Crystal record: ZrGeSi4N8 (F-43m)

This crystal was derived from GeSi2N4 (Fd-3m; itself made from Si3N4 by substitution) by replacing 50% of the Ge by Zr in an ordered pattern.

Method
VASP relaxed the cell in PBEsol, with PBE PAW potentials (N, Si, Ge_d, Zr_sv), a 520 eV cutoff, Gaussian smearing of 0.02 eV. That geometry also served for the hybrid HSE03 (VASP). A copy was also relaxed with the machine-learned potential PET-OMAD-S.

Computing times, on virtual CPUs of a shared server
Method | k-points | One run
PBEsol (VASP) | 5×5×5 | 63 s on 1 CPU
SCAN (VASP) | 5×5×5 | 3.7 min on 1 CPU
HSE03 (VASP) | 3×3×3 | 7.7 min on 2 CPUs
PET-OMAD-S | n/a | under 1 s on 1 CPU
One run is the wall time to compute the 14-atom cell from scratch, at fixed geometry with those k-points, plus any analysis of its bands, orbitals and charges, which differs between methods.

Structure
The crystal is cubic (F-43m). Its primitive cell in fractional coordinates:
a, b, c = 5.717, 5.717, 5.717 Å; α, β, γ = 60°, 60°, 60°
N 0.3631 0.3631 0.3631
N 0.3234 0.8922 0.8922
N 0.8922 0.8922 0.3234
N 0.8922 0.3234 0.8922
N 0.3631 0.3631 0.9106
N 0.3631 0.9106 0.3631
N 0.8922 0.8922 0.8922
N 0.9106 0.3631 0.3631
Si 0.1232 0.1232 0.6304
Si 0.1232 0.6304 0.1232
Si 0.6304 0.1232 0.1232
Si 0.1232 0.1232 0.1232
Zr 0.75 0.75 0.75
Ge 0.5 0.5 0.5

Stability
At 0 K, PBEsol finds no imaginary vibration at the zone centre. Its PBEsol energy of mixing from GeSi2N4 and ZrSi2N4 in the Fd-3m structure is +25 meV/atom.

Properties
Property | Method and value
Band gap (eV) | PBEsol gives 2.87, HSE03 gives 4.11
Formation energy (eV/atom) | PBEsol gives −0.975, PET-OMAD-S gives −0.960
Volume per atom (Å³) | PBEsol gives 9.44, PET-OMAD-S gives 9.45
Mean static permittivity | PBEsol gives 15.1
Bulk modulus (GPa) | PBEsol gives 259, PET-OMAD-S gives 262

In PBEsol the gap is indirect; the valence edge is mainly N p; the conduction edge is mainly Ge s and N s.